Relaxed structures: MgSnZn2O4

In MgSnZn2O4, every Sn atom was replaced by Cu, Ge or Cd. Each began in the structure of MgSnZn2O4, and the atoms and the lattice relaxed within its symmetry.

MgSnZn2O4 (Pmm2), relaxed in rVV10 (our DFT code):
{"group": "Pmm2", "cell": {"a": 3.438, "b": 7.206, "c": 4.635}, "sites": [["Mg", "1a", 0, 0, 0.3565], ["O", "1c", 0.5, 0, 0.5803], ["O", "1d", 0.5, 0.5, 0.9493], ["O", "2g", 0, 0.206, 0.0784], ["Sn", "1b", 0, 0.5, 0.2502], ["Zn", "2h", 0.5, 0.2179, 0.8535]]}

MgSnZn2O4 (Pmm2), relaxed in r2SCAN+rVV10 (our DFT code):
{"group": "Pmm2", "cell": {"a": 3.38, "b": 7.015, "c": 4.6}, "sites": [["Mg", "1a", 0, 0, 0.3567], ["O", "1c", 0.5, 0, 0.5827], ["O", "1d", 0.5, 0.5, 0.9575], ["O", "2g", 0, 0.2071, 0.0754], ["Sn", "1b", 0, 0.5, 0.2479], ["Zn", "2h", 0.5, 0.2192, 0.8522]]}

MgSnZn2O4 (Pmm2), relaxed in vdW-DF2 (SIESTA):
{"group": "Pmm2", "cell": {"a": 3.501, "b": 7.421, "c": 4.693}, "sites": [["Mg", "1a", 0, 0, 0.3584], ["O", "1c", 0.5, 0, 0.5817], ["O", "1d", 0.5, 0.5, 0.9347], ["O", "2g", 0, 0.2038, 0.08], ["Sn", "1b", 0, 0.5, 0.2473], ["Zn", "2h", 0.5, 0.2153, 0.8589]]}

MgGeZn2O4 (Pmm2), relaxed in r2SCAN+rVV10 (our DFT code):
{"group": "Pmm2", "cell": {"a": 3.298, "b": 6.882, "c": 4.632}, "sites": [["Ge", "1b", 0, 0.5, 0.2221], ["Mg", "1a", 0, 0, 0.3545], ["O", "1c", 0.5, 0, 0.5854], ["O", "1d", 0.5, 0.5, 0.9709], ["O", "2g", 0, 0.2147, 0.0826], ["Zn", "2h", 0.5, 0.2206, 0.8509]]}

MgCdZn2O4 (Pmm2), relaxed in rVV10 (our DFT code):
{"group": "Pmm2", "cell": {"a": 3.343, "b": 6.77, "c": 4.705}, "sites": [["Cd", "1b", 0, 0.5, 0.3655], ["Mg", "1a", 0, 0, 0.3775], ["O", "1c", 0.5, 0, 0.6095], ["O", "1d", 0.5, 0.5, 0.6765], ["O", "2g", 0, 0.2261, 0.1119], ["Zn", "2h", 0.5, 0.2374, 0.8736]]}

MgCdZn2O4 (Pmm2), relaxed in r2SCAN+rVV10 (our DFT code):
{"group": "Pmm2", "cell": {"a": 3.287, "b": 6.67, "c": 4.615}, "sites": [["Cd", "1b", 0, 0.5, 0.365], ["Mg", "1a", 0, 0, 0.3772], ["O", "1c", 0.5, 0, 0.6124], ["O", "1d", 0.5, 0.5, 0.6779], ["O", "2g", 0, 0.227, 0.1104], ["Zn", "2h", 0.5, 0.2376, 0.8733]]}

MgCdZn2O4 (Pmm2), relaxed in vdW-DF2 (SIESTA):
{"group": "Pmm2", "cell": {"a": 3.385, "b": 6.848, "c": 4.813}, "sites": [["Cd", "1b", 0, 0.5, 0.3674], ["Mg", "1a", 0, 0, 0.3764], ["O", "1c", 0.5, 0, 0.6095], ["O", "1d", 0.5, 0.5, 0.6743], ["O", "2g", 0, 0.2268, 0.1123], ["Zn", "2h", 0.5, 0.2382, 0.874]]}

MgGeZn2O4 (Pmm2), held on the lattice of MgSnZn2O4, relaxed in rVV10 (our DFT code):
{"group": "Pmm2", "cell": {"a": 3.438, "b": 7.206, "c": 4.635}, "sites": [["Ge", "1b", 0, 0.5, 0.2177], ["Mg", "1a", 0, 0, 0.3567], ["O", "1c", 0.5, 0, 0.5833], ["O", "1d", 0.5, 0.5, 0.9583], ["O", "2g", 0, 0.2126, 0.0831], ["Zn", "2h", 0.5, 0.2176, 0.859]]}

MgGeZn2O4 (Pmm2), held on the lattice of MgSnZn2O4, relaxed in r2SCAN+rVV10 (our DFT code):
{"group": "Pmm2", "cell": {"a": 3.38, "b": 7.015, "c": 4.6}, "sites": [["Ge", "1b", 0, 0.5, 0.2174], ["Mg", "1a", 0, 0, 0.3556], ["O", "1c", 0.5, 0, 0.5854], ["O", "1d", 0.5, 0.5, 0.9693], ["O", "2g", 0, 0.2149, 0.0794], ["Zn", "2h", 0.5, 0.2195, 0.8568]]}
